Crystal record: Ca3NiVO6 (R-3c)

Ca3NiVO6 was modelled from Ca3CoMnO6 (R-3c) by replacing Co by Ni, then replacing Mn by V.

VASP relaxed the cell in r2SCAN, with PBE PAW potentials (O, Ca_sv, V_sv, Ni), a 520 eV cutoff, Gaussian smearing of 0.1 eV. That geometry also served for mTASK (VASP). A copy was also relaxed with the machine-learned potential MACE-MPA-0.

Computing times, on virtual CPUs of a shared Intel Xeon server
Method | k-points | One run
r2SCAN (VASP) | 5×5×5 | not given
r2SCAN (GPAW) | 5×5×5 | 58 min on 8 CPUs
mTASK (VASP) | 5×5×5 | not given
HSE06 (VASP) | 3×3×3 | not given
MACE-MPA-0 | n/a | under 1 s on 1 CPU
One run is the wall time to compute the 22-atom cell from scratch, at fixed geometry with those k-points, plus any analysis of its bands, orbitals and charges, which differs between methods.

r2SCAN tends to overstate a metal's moments. r2SCAN often misses the gap of magnetic compounds like this one. mTASK is a more strongly nonlocal form of the meta-GGA TASK, made for the gaps of low-dimensional materials. The spins were started parallel, and another order may lie lower. A review of the runs doubts the spin moment per atom from HSE06 (VASP), as the run may have ended in a false, metastable or unconverged electronic or spin state.

data_Ca3NiVO6
_symmetry_space_group_name_H-M 'R-3c'
_symmetry_Int_Tables_number 167
_cell_length_a 9.192
_cell_length_b 9.192
_cell_length_c 10.523
_cell_angle_alpha 90
_cell_angle_beta 90
_cell_angle_gamma 120
loop_
_atom_site_label
_atom_site_fract_x
_atom_site_fract_y
_atom_site_fract_z
O1 0.1807 0.0292 0.1102
Ca1 0 0.3617 0.25
V1 0 0 0
Ni1 0 0 0.25

Property | Method and value
Formation energy (eV/atom) | r2SCAN gives −2.726
Spin moment per atom (μB) | r2SCAN gives 0.27, mTASK gives 0.27
Volume per atom (Å³) | r2SCAN gives 11.67, MACE-MPA-0 gives 12.14
Bulk modulus (GPa) | MACE-MPA-0 gives 123

It has no band gap in r2SCAN, and the states at the Fermi level are mainly V d. PBEsol+DMFT in the program w2dynamics has no result, as its self-consistent loop didn't settle.

At 0 K, MACE-MPA-0 finds no imaginary vibration at the zone centre.